HfGeSi2Te8 (P3m1)

This crystal was modelled from SnGeSi2O8 (P3m1; itself made from SiO2 by substitution) by replacing Sn by Hf, then replacing O by Te.

Method
We optimised the atoms and lattice with plane-wave r2SCAN in VASP, keeping the symmetry.

Computing times, on virtual CPUs of a shared server
Method | k-points | One run
r2SCAN (VASP) | 3×3×2 | not given
r2SCAN (GPAW) | 3×3×2 | 21 min on 8 CPUs
One run is the wall time to compute the 12-atom cell from scratch, at fixed geometry with those k-points, plus any analysis of its bands, orbitals and charges, which differs between methods.

A machine-learned potential finds that this structure, once disturbed, distorts and gains at least 344 meV per atom.

Structure
{"space_group": "P3m1 (No. 156)", "abc_angstrom": [8.211, 8.211, 13.581], "angles": [90, 90, 120], "sites": [["Te", "3d", 0.0149, 0.5074, 0.9446], ["Te", "3d", 0.0221, 0.5111, 0.5593], ["Te", "1c", 0.6667, 0.3333, 0.7379], ["Te", "1b", 0.3333, 0.6667, 0.2492], ["Si", "1c", 0.6667, 0.3333, 0.9495], ["Si", "1c", 0.6667, 0.3333, 0.5505], ["Ge", "1b", 0.3333, 0.6667, 0.4442], ["Hf", "1b", 0.3333, 0.6667, 0.0574]]}

Hf has 4 Te at 2.60 to 2.73 Å; Si has 4 Te at 2.48 to 2.87 Å; Ge has 4 Te at 2.65 to 2.71 Å.

Stability
In r2SCAN it is unstable against its elements.

Properties
Formation energy (eV/atom): r2SCAN gives 0.304
Volume per atom (Å³): r2SCAN gives 66.09

It has no band gap in r2SCAN. mBJ in the program VASP has no result, as it failed a test of convergence. The hybrid HSE06 in the program VASP has no result, as it failed a test of convergence.